Relaxed structures: Ti5Sn3

In Ti5Sn3, one Ti atom in 20 (15-fold site) was replaced by K, Y or La. All runs used one cell of 32 atoms, in which the atoms and the lattice relaxed.

K substituting for Ti (15-fold site) in Ti5Sn3 (P63/mcm), 1 in 20, relaxed in r2SCAN:
{"group": "Amm2", "cell": {"a": 11.004, "b": 14.24, "c": 7.983}, "sites": [["K", "2b", 0.5, 0, 0.1896], ["Sn", "2a", 0, 0, 0.6077], ["Sn", "2b", 0.5, 0, 0.611], ["Sn", "4c", 0.2442, 0, 0.3957], ["Sn", "4d", 0, 0.1968, 0.1982], ["Sn", "4e", 0.5, 0.2022, 0.194], ["Sn", "8f", 0.2494, 0.1943, 0.8076], ["Ti", "2a", 0, 0, 0.236], ["Ti", "4c", 0.2492, 0, 0.768], ["Ti", "4d", 0, 0.1215, 0.8786], ["Ti", "4e", 0.5, 0.1286, 0.8666], ["Ti", "8f", 0.1243, 0.1666, 0.5023], ["Ti", "8f", 0.2388, 0.1254, 0.128], ["Ti", "8f", 0.3728, 0.1649, 0.5005]]}

K substituting for Ti (15-fold site) in Ti5Sn3 (P63/mcm), 1 in 20, relaxed in PBEsol:
{"group": "Amm2", "cell": {"a": 10.894, "b": 14.114, "c": 7.926}, "sites": [["K", "2b", 0.5, 0, 0.1895], ["Sn", "2a", 0, 0, 0.6076], ["Sn", "2b", 0.5, 0, 0.6087], ["Sn", "4c", 0.2451, 0, 0.3963], ["Sn", "4d", 0, 0.1969, 0.198], ["Sn", "4e", 0.5, 0.2022, 0.1949], ["Sn", "8f", 0.2493, 0.1945, 0.8075], ["Ti", "2a", 0, 0, 0.2359], ["Ti", "4c", 0.2489, 0, 0.7682], ["Ti", "4d", 0, 0.1218, 0.8785], ["Ti", "4e", 0.5, 0.1275, 0.8671], ["Ti", "8f", 0.1244, 0.1665, 0.5021], ["Ti", "8f", 0.2391, 0.1252, 0.1276], ["Ti", "8f", 0.3728, 0.1655, 0.5009]]}

K substituting for Ti (15-fold site) in Ti5Sn3 (P63/mcm), 1 in 20, relaxed in HSE06:
{"group": "Amm2", "cell": {"a": 10.941, "b": 14.134, "c": 7.97}, "sites": [["K", "2b", 0.5, 0, 0.1928], ["Sn", "2a", 0, 0, 0.6075], ["Sn", "2b", 0.5, 0, 0.611], ["Sn", "4c", 0.2444, 0, 0.3959], ["Sn", "4d", 0, 0.1969, 0.1987], ["Sn", "4e", 0.5, 0.202, 0.1947], ["Sn", "8f", 0.2494, 0.1949, 0.8066], ["Ti", "2a", 0, 0, 0.2369], ["Ti", "4c", 0.2496, 0, 0.7687], ["Ti", "4d", 0, 0.1195, 0.8807], ["Ti", "4e", 0.5, 0.1279, 0.8681], ["Ti", "8f", 0.1241, 0.1669, 0.5025], ["Ti", "8f", 0.2387, 0.123, 0.1249], ["Ti", "8f", 0.3731, 0.1652, 0.5006]]}

Y substituting for Ti (15-fold site) in Ti5Sn3 (P63/mcm), 1 in 20, relaxed in r2SCAN:
{"group": "Amm2", "cell": {"a": 10.932, "b": 14.238, "c": 7.965}, "sites": [["Sn", "2a", 0, 0, 0.6085], ["Sn", "2b", 0.5, 0, 0.6105], ["Sn", "4c", 0.244, 0, 0.3953], ["Sn", "4d", 0, 0.1958, 0.1959], ["Sn", "4e", 0.5, 0.202, 0.1912], ["Sn", "8f", 0.2498, 0.1949, 0.8065], ["Ti", "2a", 0, 0, 0.234], ["Ti", "4c", 0.2507, 0, 0.7712], ["Ti", "4d", 0, 0.1233, 0.8756], ["Ti", "4e", 0.5, 0.1266, 0.8694], ["Ti", "8f", 0.1242, 0.1663, 0.5013], ["Ti", "8f", 0.2446, 0.1253, 0.1279], ["Ti", "8f", 0.3734, 0.1641, 0.498], ["Y", "2b", 0.5, 0, 0.2148]]}

Y substituting for Ti (15-fold site) in Ti5Sn3 (P63/mcm), 1 in 20, relaxed in PBEsol:
{"group": "Amm2", "cell": {"a": 10.829, "b": 14.131, "c": 7.899}, "sites": [["Sn", "2a", 0, 0, 0.6082], ["Sn", "2b", 0.5, 0, 0.6097], ["Sn", "4c", 0.2442, 0, 0.3958], ["Sn", "4d", 0, 0.1958, 0.1957], ["Sn", "4e", 0.5, 0.2023, 0.1914], ["Sn", "8f", 0.2498, 0.1949, 0.8065], ["Ti", "2a", 0, 0, 0.2325], ["Ti", "4c", 0.2507, 0, 0.7725], ["Ti", "4d", 0, 0.1236, 0.8753], ["Ti", "4e", 0.5, 0.1261, 0.87], ["Ti", "8f", 0.1242, 0.1663, 0.5012], ["Ti", "8f", 0.2451, 0.1253, 0.128], ["Ti", "8f", 0.3734, 0.164, 0.4978], ["Y", "2b", 0.5, 0, 0.2137]]}

Y substituting for Ti (15-fold site) in Ti5Sn3 (P63/mcm), 1 in 20, relaxed in HSE06:
{"group": "Amm2", "cell": {"a": 10.872, "b": 14.15, "c": 7.946}, "sites": [["Sn", "2a", 0, 0, 0.608], ["Sn", "2b", 0.5, 0, 0.61], ["Sn", "4c", 0.2443, 0, 0.3954], ["Sn", "4d", 0, 0.1962, 0.1964], ["Sn", "4e", 0.5, 0.2019, 0.1919], ["Sn", "8f", 0.2497, 0.1952, 0.8059], ["Ti", "2a", 0, 0, 0.2354], ["Ti", "4c", 0.2502, 0, 0.7709], ["Ti", "4d", 0, 0.1219, 0.877], ["Ti", "4e", 0.5, 0.1258, 0.87], ["Ti", "8f", 0.1244, 0.1664, 0.5012], ["Ti", "8f", 0.2439, 0.1242, 0.1264], ["Ti", "8f", 0.3736, 0.1644, 0.4985], ["Y", "2b", 0.5, 0, 0.2156]]}

La substituting for Ti (15-fold site) in Ti5Sn3 (P63/mcm), 1 in 20, relaxed in r2SCAN:
{"group": "Amm2", "cell": {"a": 10.966, "b": 14.431, "c": 7.916}, "sites": [["La", "2b", 0.5, 0, 0.1954], ["Sn", "2a", 0, 0, 0.6084], ["Sn", "2b", 0.5, 0, 0.6121], ["Sn", "4c", 0.241, 0, 0.3977], ["Sn", "4d", 0, 0.1959, 0.1955], ["Sn", "4e", 0.5, 0.2064, 0.1896], ["Sn", "8f", 0.2501, 0.1945, 0.8075], ["Ti", "2a", 0, 0, 0.2263], ["Ti", "4c", 0.2495, 0, 0.7825], ["Ti", "4d", 0, 0.124, 0.874], ["Ti", "4e", 0.5, 0.128, 0.8675], ["Ti", "8f", 0.1237, 0.1661, 0.5019], ["Ti", "8f", 0.243, 0.1268, 0.1308], ["Ti", "8f", 0.3726, 0.1618, 0.4959]]}

La substituting for Ti (15-fold site) in Ti5Sn3 (P63/mcm), 1 in 20, relaxed in PBEsol:
{"group": "Amm2", "cell": {"a": 10.854, "b": 14.317, "c": 7.85}, "sites": [["La", "2b", 0.5, 0, 0.1934], ["Sn", "2a", 0, 0, 0.6079], ["Sn", "2b", 0.5, 0, 0.6107], ["Sn", "4c", 0.2414, 0, 0.3983], ["Sn", "4d", 0, 0.1959, 0.1951], ["Sn", "4e", 0.5, 0.2069, 0.1902], ["Sn", "8f", 0.2502, 0.1945, 0.8077], ["Ti", "2a", 0, 0, 0.224], ["Ti", "4c", 0.2494, 0, 0.7838], ["Ti", "4d", 0, 0.1242, 0.8736], ["Ti", "4e", 0.5, 0.127, 0.8687], ["Ti", "8f", 0.1237, 0.166, 0.5018], ["Ti", "8f", 0.2439, 0.1269, 0.131], ["Ti", "8f", 0.3726, 0.1618, 0.4957]]}

La substituting for Ti (15-fold site) in Ti5Sn3 (P63/mcm), 1 in 20, relaxed in HSE03:
{"group": "Amm2", "cell": {"a": 10.919, "b": 14.351, "c": 7.915}, "sites": [["La", "2b", 0.5, 0, 0.2001], ["Sn", "2a", 0, 0, 0.6081], ["Sn", "2b", 0.5, 0, 0.6123], ["Sn", "4c", 0.2411, 0, 0.3977], ["Sn", "4d", 0, 0.1963, 0.1963], ["Sn", "4e", 0.5, 0.206, 0.1898], ["Sn", "8f", 0.2501, 0.1948, 0.8069], ["Ti", "2a", 0, 0, 0.2277], ["Ti", "4c", 0.249, 0, 0.7804], ["Ti", "4d", 0, 0.1223, 0.8759], ["Ti", "4e", 0.5, 0.1277, 0.8675], ["Ti", "8f", 0.1239, 0.1663, 0.5019], ["Ti", "8f", 0.2419, 0.1256, 0.1292], ["Ti", "8f", 0.3728, 0.1622, 0.4963]]}

La substituting for Ti (15-fold site) in Ti5Sn3 (P63/mcm), 1 in 20, relaxed in HSE06:
{"group": "Amm2", "cell": {"a": 10.909, "b": 14.327, "c": 7.91}, "sites": [["La", "2b", 0.5, 0, 0.201], ["Sn", "2a", 0, 0, 0.6079], ["Sn", "2b", 0.5, 0, 0.6123], ["Sn", "4c", 0.2411, 0, 0.3976], ["Sn", "4d", 0, 0.1964, 0.1965], ["Sn", "4e", 0.5, 0.2059, 0.1899], ["Sn", "8f", 0.2501, 0.1948, 0.8068], ["Ti", "2a", 0, 0, 0.2283], ["Ti", "4c", 0.2489, 0, 0.7793], ["Ti", "4d", 0, 0.1223, 0.8759], ["Ti", "4e", 0.5, 0.1277, 0.8673], ["Ti", "8f", 0.124, 0.1664, 0.5019], ["Ti", "8f", 0.2417, 0.1256, 0.1292], ["Ti", "8f", 0.3728, 0.1623, 0.4964]]}
